Cd4SSeTe2 (Cm)

The starting structure is that of Cd2SeTe (R3m), with half of the Se replaced by S in one ordered arrangement.

How was it computed?
The geometry is from PBEsol (VASP, 450 eV cutoff) under symmetry constraints. Single-point runs followed with the hybrid HSE06@PBE (GPAW). Values from the machine-learned potential MACE-MPA-0+D3(BJ) follow a separate relaxation.

Computing times, on virtual CPUs of a shared server
Method | k-points | One run
PBEsol (VASP) | 7×7×4 | not given
HSE06@PBE (GPAW) | 4×4×2 | 4.1 min on 4 CPUs
MACE-MPA-0+D3(BJ) | n/a | under 1 s on 1 CPU
One run is the wall time to compute the 8-atom cell from scratch, at fixed geometry with those k-points, plus any analysis of its bands, orbitals and charges, which differs between methods.

Spin-orbit coupling is left out of the properties listed below, though the crystal holds Te. The formation energy's elemental references include the S8 molecule.

Where are the atoms?
The crystal is monoclinic (Cm). Its primitive cell in POSCAR format:
Cd4SSeTe2
1.0
7.3124 -2.2007 0.0015
7.3124 2.2007 0.0015
-1.3306 0 7.5063
S Se Cd Te
1 1 4 2
Direct
0.1898 0.1898 0.0642
0.6889 0.6889 0.5622
0.5063 0.5063 0.5027
0.2407 0.2407 0.7562
0.0147 0.0147 0.004
0.7395 0.7395 0.2376
0.4361 0.4361 0.8157
0.9341 0.9341 0.3073

What does the calculation predict?
Property | Method and value
Band gap (eV) | PBEsol gives 0.08, HSE06@PBE gives 0.83
Formation energy (eV/atom) | PBEsol gives −0.451, MACE-MPA-0+D3(BJ) gives −0.463
Volume per atom (Å³) | PBEsol gives 30.20, MACE-MPA-0+D3(BJ) gives 30.89
Bulk modulus (GPa) | PBEsol gives 47, MACE-MPA-0+D3(BJ) gives 44
Shear modulus (GPa) | PBEsol gives 15, MACE-MPA-0+D3(BJ) gives 12

The PBEsol gap is so narrow that the bands may be crossed or inverted.

What is known of its stability?
At 0 K, PBEsol finds no imaginary vibration at the zone centre.